Relaxed structures: Hf2ZrCN2

The C and N atoms of Hf2ZrCN2 were arranged in different patterns on the sites that they share. All patterns used one cell of 12 atoms with 6 of these sites, and the atoms and the lattice relaxed.

Hf2ZrCN2 (C2), Imm2 order, relaxed in PBEsol (VASP):
{"group": "C2", "cell": {"a": 5.571, "b": 9.667, "c": 3.22, "beta": 125.27}, "sites": [["C", "2a", 0, 0.5031, 0], ["Hf", "2b", 0, 0.0001, 0.5], ["Hf", "2b", 0, 0.6647, 0.5], ["N", "2a", 0, 0.162, 0], ["N", "2a", 0, 0.8347, 0], ["Zr", "2b", 0, 0.3354, 0.5]]}

Hf2ZrCN2 (C2/m), Immm order, relaxed in PBEsol (VASP):
{"group": "C2/m", "cell": {"a": 5.567, "b": 9.674, "c": 3.219, "beta": 125.26}, "sites": [["C", "2c", 0, 0, 0.5], ["Hf", "4g", 0, 0.1648, 0], ["N", "4h", 0, 0.3298, 0.5], ["Zr", "2b", 0, 0.5, 0]]}

Hf2ZrCN2 (C2), C2 order, relaxed in PBEsol (VASP):
{"group": "C2", "cell": {"a": 5.577, "b": 9.663, "c": 5.576, "beta": 109.52}, "sites": [["C", "2a", 0, 0.0856, 0], ["C", "2a", 0, 0.755, 0], ["Hf", "4c", 0.2466, 0.9186, 0.2493], ["Hf", "4c", 0.2495, 0.751, 0.7534], ["N", "2a", 0, 0.4151, 0], ["N", "2b", 0, 0.2559, 0.5], ["N", "2b", 0, 0.5865, 0.5], ["N", "2b", 0, 0.9144, 0.5], ["Zr", "4c", 0.2495, 0.0867, 0.7526]]}

Hf2ZrCN2 (C2/m), C2/m order, relaxed in PBEsol (VASP):
{"group": "C2/m", "cell": {"a": 5.577, "b": 9.662, "c": 5.578, "beta": 109.53}, "sites": [["C", "4h", 0, 0.1692, 0.5], ["Hf", "8j", 0.2493, 0.1679, 0.2532], ["N", "2a", 0, 0, 0], ["N", "2d", 0, 0.5, 0.5], ["N", "4g", 0, 0.3277, 0], ["Zr", "4i", 0.2471, 0, 0.7497]]}
